Relaxed structures: RuIrSi4

In RuIrSi4, every Ir atom was replaced by Ti or Ni. Each began in the structure of RuIrSi4, and the atoms and the lattice relaxed within its symmetry.

RuNiSi4 (R-3m), held on the lattice of RuIrSi4, relaxed in PBEsol (VASP):
{"group": "R-3m", "cell": {"a": 3.828, "c": 21.219}, "sites": [["Ni", "3a", 0, 0, 0], ["Ru", "3b", 0, 0, 0.5], ["Si", "6c", 0, 0, 0.1146], ["Si", "6c", 0, 0, 0.3791]]}
